Relaxed structures: Ge4S2SeTe

A uniaxial stress strained Ge4S2SeTe along [100]. Positive strain is tensile. Indices refer to the conventional cell of the ordered crystal (Pm). The atoms and the rest of the lattice relaxed, so that the only stress is the imposed one.

Ge4S2SeTe (Pm), relaxed in rev-vdW-DF2 (VASP):
{"group": "Pm", "cell": {"a": 4.452, "b": 3.866, "c": 11.0, "beta": 90.32}, "sites": [["Ge", "1a", 0.652, 0, 0.3878], ["Ge", "1a", 0.8643, 0, 0.8713], ["Ge", "1b", 0.0569, 0.5, 0.1397], ["Ge", "1b", 0.4037, 0.5, 0.6238], ["S", "1b", 0.0026, 0.5, 0.3576], ["S", "1b", 0.5116, 0.5, 0.8403], ["Se", "1a", 0.0151, 0, 0.6421], ["Te", "1a", 0.4937, 0, 0.1375]]}

Ge4S2SeTe (Pm), -2% uniaxial strain along [100], relaxed in rev-vdW-DF2 (VASP):
{"group": "Pm", "cell": {"a": 4.363, "b": 3.896, "c": 11.058, "beta": 90.39}, "sites": [["Ge", "1a", 0.6484, 0, 0.3859], ["Ge", "1a", 0.8686, 0, 0.8698], ["Ge", "1b", 0.0533, 0.5, 0.1421], ["Ge", "1b", 0.4075, 0.5, 0.6255], ["S", "1b", 0.0061, 0.5, 0.3586], ["S", "1b", 0.508, 0.5, 0.8412], ["Se", "1a", 0.0109, 0, 0.6411], ["Te", "1a", 0.4973, 0, 0.1359]]}

Ge4S2SeTe (Pm), -1% uniaxial strain along [100], relaxed in rev-vdW-DF2 (VASP):
{"group": "Pm", "cell": {"a": 4.408, "b": 3.881, "c": 11.027, "beta": 90.35}, "sites": [["Ge", "1a", 0.6506, 0, 0.387], ["Ge", "1a", 0.8661, 0, 0.8707], ["Ge", "1b", 0.0551, 0.5, 0.1408], ["Ge", "1b", 0.4055, 0.5, 0.6246], ["S", "1b", 0.0045, 0.5, 0.358], ["S", "1b", 0.5096, 0.5, 0.8407], ["Se", "1a", 0.013, 0, 0.6416], ["Te", "1a", 0.4955, 0, 0.1367]]}

Ge4S2SeTe (Pm), +1% uniaxial strain along [100], relaxed in rev-vdW-DF2 (VASP):
{"group": "Pm", "cell": {"a": 4.497, "b": 3.853, "c": 10.973, "beta": 90.29}, "sites": [["Ge", "1a", 0.6543, 0, 0.3886], ["Ge", "1a", 0.8616, 0, 0.872], ["Ge", "1b", 0.0596, 0.5, 0.1387], ["Ge", "1b", 0.4013, 0.5, 0.6231], ["S", "1b", 0.0015, 0.5, 0.3571], ["S", "1b", 0.5125, 0.5, 0.8399], ["Se", "1a", 0.0165, 0, 0.6425], ["Te", "1a", 0.4927, 0, 0.1381]]}

Ge4S2SeTe (Pm), +2% uniaxial strain along [100], relaxed in rev-vdW-DF2 (VASP):
{"group": "Pm", "cell": {"a": 4.541, "b": 3.839, "c": 10.952, "beta": 90.25}, "sites": [["Ge", "1a", 0.6568, 0, 0.3893], ["Ge", "1a", 0.8585, 0, 0.8724], ["Ge", "1b", 0.0628, 0.5, 0.1379], ["Ge", "1b", 0.3985, 0.5, 0.6225], ["S", "1b", 0.0007, 0.5, 0.3567], ["S", "1b", 0.5132, 0.5, 0.8395], ["Se", "1a", 0.0174, 0, 0.6429], ["Te", "1a", 0.4921, 0, 0.1388]]}

Ge4S2SeTe (Pm), +2% uniaxial strain along [100], other dimensions held, relaxed in rev-vdW-DF2 (VASP):
{"group": "Pm", "cell": {"a": 4.541, "b": 3.866, "c": 10.999, "beta": 90.33}, "sites": [["Ge", "1a", 0.6567, 0, 0.3883], ["Ge", "1a", 0.8593, 0, 0.8714], ["Ge", "1b", 0.0628, 0.5, 0.1389], ["Ge", "1b", 0.3979, 0.5, 0.6234], ["S", "1b", 0.5144, 0.5, 0.8393], ["S", "1b", 0.9998, 0.5, 0.3567], ["Se", "1a", 0.0175, 0, 0.643], ["Te", "1a", 0.4915, 0, 0.139]]}
